Computed properties of Ni2PCl (P4mm)

Ni2PCl was built from Mn2PCl (P4mm; itself made from FeS by substitution) by replacing Mn by Ni.

Method
We optimised the atoms and lattice with plane-wave rev-vdW-DF2 in VASP, keeping the symmetry.

Computing times, on virtual CPUs of a shared server
Method | k-points | One run
rev-vdW-DF2 (VASP) | 10×10×4 | 2.9 min on 2 CPUs
r2SCAN (VASP) | 10×10×4 | 5.9 min on 2 CPUs
One run is the wall time to compute the 8-atom cell from scratch, at fixed geometry with those k-points, plus any analysis of its bands, orbitals and charges, which differs between methods.

A machine-learned potential finds that this structure, once disturbed, distorts and gains at least 70 meV per atom. The properties listed below are for a state with no moment on Ni. The formation energy's elemental references include orthorhombic P. The density of states is a broadened average over interpolated bands, and can be 20% or more from the value at the Fermi level itself.

Structure
The crystal is tetragonal (P4mm). Its 8-atom cell in JSON:
{"lattice_angstrom": [[3.4865, 0.0, 0.0], [0.0, 3.4865, 0.0], [0.0, 0.0, 10.7119]], "species": ["P", "P", "Cl", "Cl", "Ni", "Ni", "Ni", "Ni"], "fractional": [[0.0, 0.0, 0.3663], [0.0, 0.0, 0.8663], [0.5, 0.5, 0.1498], [0.5, 0.5, 0.6498], [0.5, 0.0, 0.992], [0.0, 0.5, 0.992], [0.5, 0.0, 0.492], [0.0, 0.5, 0.492]]}

Properties
Property | rev-vdW-DF2
Formation energy (eV/atom) | −0.184
Volume per atom (Å³) | 16.28
Density of states within 0.4 eV of E_F (states/eV per atom) | 0.85

It has no band gap in rev-vdW-DF2, and the states at the Fermi level are mainly Ni d. Local-orbital LDA in the program SIESTA disagrees on the volume per atom, giving 14.99 Å³.